Relaxed structures: InSe

Biaxial strain was applied to InSe in the (0001) plane. Positive strain is tensile. The atoms and the rest of the lattice relaxed, so that the only stress is the imposed one.

InSe (P63/mmc), -1.5% biaxial strain in the (0001) plane, relaxed in PBE+D3(BJ) (VASP):
{"group": "P6_3/mmc", "cell": {"a": 3.973, "c": 16.93}, "sites": [["In", "4f", "1/3", "2/3", 0.1676], ["Se", "4f", "1/3", "2/3", 0.5895]]}

InSe (P63/mmc), -3% biaxial strain in the (0001) plane, relaxed in PBE+D3(BJ) (VASP):
{"group": "P6_3/mmc", "cell": {"a": 3.912, "c": 17.074}, "sites": [["In", "4f", "1/3", "2/3", 0.1684], ["Se", "4f", "1/3", "2/3", 0.589]]}

InSe (P63/mmc), -4.5% biaxial strain in the (0001) plane, relaxed in PBE+D3(BJ) (VASP):
{"group": "P6_3/mmc", "cell": {"a": 3.852, "c": 17.222}, "sites": [["In", "4f", "1/3", "2/3", 0.1692], ["Se", "4f", "1/3", "2/3", 0.5885]]}

InSe (P63/mmc), -4.5% biaxial strain in the (0001) plane, other dimensions held, relaxed in PBE+D3(BJ) (VASP):
{"group": "P6_3/mmc", "cell": {"a": 3.852, "c": 16.774}, "sites": [["In", "4f", "1/3", "2/3", 0.1677], ["Se", "4f", "1/3", "2/3", 0.5854]]}
